Relaxed structures: LiPd2Ge

One point defect at a time was put into LiPd2Ge: Ge vacancy; Pd vacancy; Ge-on-Pd antisite. The perfect cell has 32 atoms. Its lattice was held, and the atoms relaxed.

A neutral Ge vacancy in LiPd2Ge (Fm-3m), 32-atom cell, relaxed in r2SCAN (VASP):
{"group": "Fm-3m", "cell": {"a": 12.055}, "sites": [["Ge", "4b", 0, 0, 0.5], ["Ge", "24d", 0, 0.25, 0.25], ["Li", "8c", 0.25, 0.25, 0.25], ["Li", "24e", 0, 0, 0.2461], ["Pd", "32f", 0.124, 0.124, 0.376], ["Pd", "32f", 0.1265, 0.1265, 0.1265]]}

A neutral Ge vacancy in LiPd2Ge (Fm-3m), 32-atom cell, relaxed in PBEsol (GPAW):
{"group": "Fm-3m", "cell": {"a": 11.997}, "sites": [["Ge", "4b", 0, 0, 0.5], ["Ge", "24d", 0, 0.25, 0.25], ["Li", "8c", 0.25, 0.25, 0.25], ["Li", "24e", 0, 0, 0.2465], ["Pd", "32f", 0.1242, 0.1242, 0.3758], ["Pd", "32f", 0.1258, 0.1258, 0.1258]]}

A neutral Pd vacancy in LiPd2Ge (Fm-3m), 32-atom cell, relaxed in r2SCAN (VASP):
{"group": "F-43m", "cell": {"a": 12.055}, "sites": [["Ge", "16e", 0.1254, 0.1254, 0.6254], ["Ge", "16e", 0.126, 0.126, 0.126], ["Li", "16e", 0.1082, 0.1082, 0.8918], ["Li", "16e", 0.1274, 0.1274, 0.3726], ["Pd", "4b", 0, 0, 0.5], ["Pd", "4c", 0.25, 0.25, 0.25], ["Pd", "4d", 0.25, 0.25, 0.75], ["Pd", "24f", 0, 0, 0.2569], ["Pd", "24g", 0.0049, 0.25, 0.75]]}

A neutral Ge-on-Pd antisite in LiPd2Ge (Fm-3m), 32-atom cell, relaxed in r2SCAN (VASP):
{"group": "F-43m", "cell": {"a": 12.055}, "sites": [["Ge", "4a", 0, 0, 0], ["Ge", "16e", 0.1254, 0.1254, 0.6254], ["Ge", "16e", 0.1274, 0.1274, 0.1274], ["Li", "16e", 0.1239, 0.1239, 0.8761], ["Li", "16e", 0.1261, 0.1261, 0.3739], ["Pd", "4b", 0, 0, 0.5], ["Pd", "4c", 0.25, 0.25, 0.25], ["Pd", "4d", 0.25, 0.25, 0.75], ["Pd", "24f", 0, 0, 0.2539], ["Pd", "24g", 0.0019, 0.25, 0.75]]}
